Relaxed structures: RbAu3PI

Shear strain was applied to RbAu3PI between [11-20] and [0001]. The strain is the decrease of the right angle between them, in hundredths of a radian. Indices refer to the conventional cell of the ordered crystal (P3m1). Only the atoms relaxed in the strained cells.

RbAu3PI (P3m1), +1.5% shear strain between [11-20] and [0001], relaxed in PBEsol (VASP) (doubtful):
6
Lattice="2.9361 0.0219 5.0855 2.9361 0.0219 -5.0855 0.047 6.2402 0" pbc="T T T"
Rb 2.967 3.605 -1.695
P 0.05 4.491 0
Au 1.563 5.997 0.878
Au 4.398 6.026 0.876
I 2.934 2.058 1.695
Au 2.979 6.013 3.332

RbAu3PI (P3m1), +3% shear strain between [11-20] and [0001], relaxed in PBEsol (VASP) (doubtful):
6
Lattice="2.9361 0.0438 5.0855 2.9361 0.0438 -5.0855 0.094 6.2402 0" pbc="T T T"
Rb 2.999 3.628 -1.694
P 0.1 4.491 -0.001
Au 1.608 6.004 0.879
Au 4.443 6.061 0.875
I 2.932 2.08 1.694
Au 3.023 6.036 3.333

RbAu3PI (P3m1), +4.5% shear strain between [11-20] and [0001], relaxed in PBEsol (VASP) (doubtful):
6
Lattice="2.9361 0.0658 5.0855 2.9361 0.0658 -5.0855 0.141 6.2402 0" pbc="T T T"
Rb 3.031 3.652 -1.692
P 0.149 4.491 -0.003
Au 1.653 6.009 0.88
Au 4.487 6.095 0.874
I 2.93 2.102 1.693
Au 3.066 6.061 3.333
